Relaxed structures: TiIrSi

Films of TiIrSi with (010) faces were cut to different thicknesses. Each has the bulk's composition, and bare surfaces. Indices refer to the conventional cell of the ordered crystal (Pnma). The in-plane lattice was held at the bulk's, and all atoms relaxed.

The (010) surface of TiIrSi (Pnma), 3.8 Å film, relaxed in PBEsol (VASP):
12
Lattice="7.1841 0 0 0 6.2097 0 0 0 14.9225" pbc="T T F"
Si 2.65 1.218 6.099
Si 0.942 4.323 6.099
Ir 0.428 1.961 6.817
Ti 4.894 3.04 6.82
Ir 3.164 5.065 6.817
Ti 5.882 6.145 6.82
Ti 1.302 0.065 8.103
Ir 4.02 1.144 8.106
Ti 2.29 3.17 8.103
Ir 6.756 4.249 8.106
Si 6.242 1.887 8.824
Si 4.535 4.991 8.824

The (010) surface of TiIrSi (Pnma), 5.8 Å film, relaxed in PBEsol (VASP):
18
Lattice="7.1841 0 0 0 6.2097 0 0 0 16.8451" pbc="T T F"
Si 3.134 1.012 6.331
Si 0.459 4.116 6.331
Ir 0.809 1.74 6.486
Ir 2.783 4.845 6.486
Ti 5.879 0.234 6.689
Ti 4.898 3.339 6.689
Ir 4.294 1.537 8.423
Si 6.696 2.172 8.423
Ti 2.196 3.05 8.423
Ir 6.482 4.642 8.423
Si 4.081 5.277 8.423
Ti 1.396 6.155 8.423
Ti 5.879 0.234 10.156
Ti 4.898 3.339 10.156
Ir 0.809 1.74 10.359
Ir 2.783 4.845 10.359
Si 3.134 1.012 10.514
Si 0.459 4.116 10.514

The (010) surface of TiIrSi (Pnma), 7.7 Å film, relaxed in PBEsol (VASP):
24
Lattice="7.1841 0 0 0 6.2097 0 0 0 18.7676" pbc="T T F"
Si 2.419 1.155 6.251
Si 1.173 4.26 6.251
Ir 0.363 2.112 6.584
Ir 3.229 5.217 6.584
Ti 5.906 0.008 6.746
Ti 4.871 3.113 6.746
Ir 4.075 1.183 8.14
Ir 6.701 4.288 8.14
Ti 1.31 0.08 8.491
Ti 2.282 3.185 8.491
Si 6.424 1.824 8.568
Si 4.353 4.929 8.568
Si 2.831 1.281 10.2
Si 0.761 4.386 10.2
Ti 4.902 3.025 10.277
Ti 5.874 6.13 10.277
Ir 0.483 1.921 10.628
Ir 3.109 5.026 10.628
Ti 2.314 3.097 12.021
Ti 1.279 6.202 12.021
Ir 3.955 0.992 12.183
Ir 6.821 4.097 12.183
Si 6.011 1.95 12.517
Si 4.765 5.055 12.517
